Relaxed structures: NiI2

In NiI2, every I atom was replaced by Cl or Br. Each began in the structure of NiI2, and the atoms and the lattice relaxed within its symmetry.

NiI2 (R-3m), spin-polarized, relaxed in LDA (SIESTA):
{"group": "R-3m", "cell": {"a": 3.809, "c": 17.876}, "sites": [["I", "6c", 0, 0, 0.252], ["Ni", "3a", 0, 0, 0]]}

NiCl2 (R-3m), spin-polarized, relaxed in rev-vdW-DF2 (VASP):
{"group": "R-3m", "cell": {"a": 3.448, "c": 16.845}, "sites": [["Cl", "6c", 0, 0, 0.2555], ["Ni", "3a", 0, 0, 0]]}

NiCl2 (R-3m), spin-polarized, relaxed in LDA (SIESTA):
{"group": "R-3m", "cell": {"a": 3.343, "c": 15.925}, "sites": [["Cl", "6c", 0, 0, 0.253], ["Ni", "3a", 0, 0, 0]]}

NiBr2 (R-3m), spin-polarized, relaxed in rev-vdW-DF2 (VASP):
{"group": "R-3m", "cell": {"a": 3.645, "c": 17.858}, "sites": [["Br", "6c", 0, 0, 0.2546], ["Ni", "3a", 0, 0, 0]]}

NiBr2 (R-3m), spin-polarized, relaxed in LDA (SIESTA):
{"group": "R-3m", "cell": {"a": 3.544, "c": 16.771}, "sites": [["Br", "6c", 0, 0, 0.2525], ["Ni", "3a", 0, 0, 0]]}
